Crystal record: Ti3MoRu2 (P4/mmm)

This crystal was modelled from Ti3MoCu2 (P4/mmm) by replacing Cu by Ru.

We optimised the atoms and lattice with plane-wave r2SCAN, keeping the symmetry. For comparison we relaxed it with PBEsol.

Computing times, on virtual CPUs of a shared AMD EPYC server
Method | k-points | One run
r2SCAN | 12×12×4 | 28 s on 1 CPU
PBEsol | 12×12×4 | 26 s on 1 CPU
r2SCAN+rVV10 | 12×12×4 | 20 s on 1 CPU
HSE06 | 10×10×3 | 31 s on 4 CPUs
One run is the wall time to compute the 6-atom cell from scratch, at fixed geometry with those k-points, plus any analysis of its bands, orbitals and charges, which differs between methods.

The plasma energy is the unscreened one, from the bands' slopes on the Fermi surface, which was sampled on a fine grid of its own, and not on the k-mesh. It is not the plasmon's energy, which is shifted by transitions between bands. Among metals that have been measured, Drude fits to optical data mostly come within 10% of such values for simple and noble metals. They are up to about 40% lower for transition metals and their compounds, and lower still for strongly correlated ones. The mean over directions is a root mean square. The resistivity is only the part that phonons cause in a perfect, ordered crystal, by the Boltzmann equation with harmonic phonons and no thermal expansion. In tests, half of 74 compounds measured 1.1 to 2 times r2SCAN's value, or 1.2 to 2.1 times PBEsol's, in part from their defects. A quarter measured more, carbides often several times as much, and a few about a third less than was computed. The mean over directions is the inverse of the mean conductivity, and is near a polycrystal's value.

The crystal is tetragonal (P4/mmm). Its primitive cell in extended XYZ format, in Å:
6
Lattice="3.0782 0 0 0 3.0782 0 0 0 9.3964" pbc="T T T"
Ti 0 0 0
Ti 0 0 3.076
Ti 0 0 6.32
Ru 1.539 1.539 1.527
Ru 1.539 1.539 7.87
Mo 1.539 1.539 4.698

Property | Method and value
Formation energy (eV/atom) | r2SCAN gives −0.581, PBEsol gives −0.530
Volume per atom (Å³) | r2SCAN gives 14.84, PBEsol gives 14.52
Resistivity from phonons at 300 K (mean over directions), in μΩ cm | r2SCAN gives 14.0, PBEsol gives 12.6
Drude plasma energy (mean over directions), in eV | r2SCAN gives 5.56, PBEsol gives 5.57

It has no band gap in r2SCAN, and the states at the Fermi level are mainly Ti d and Mo d. It has none in HSE06 either.

At 0 K, r2SCAN finds no imaginary vibration in a supercell of 192 atoms.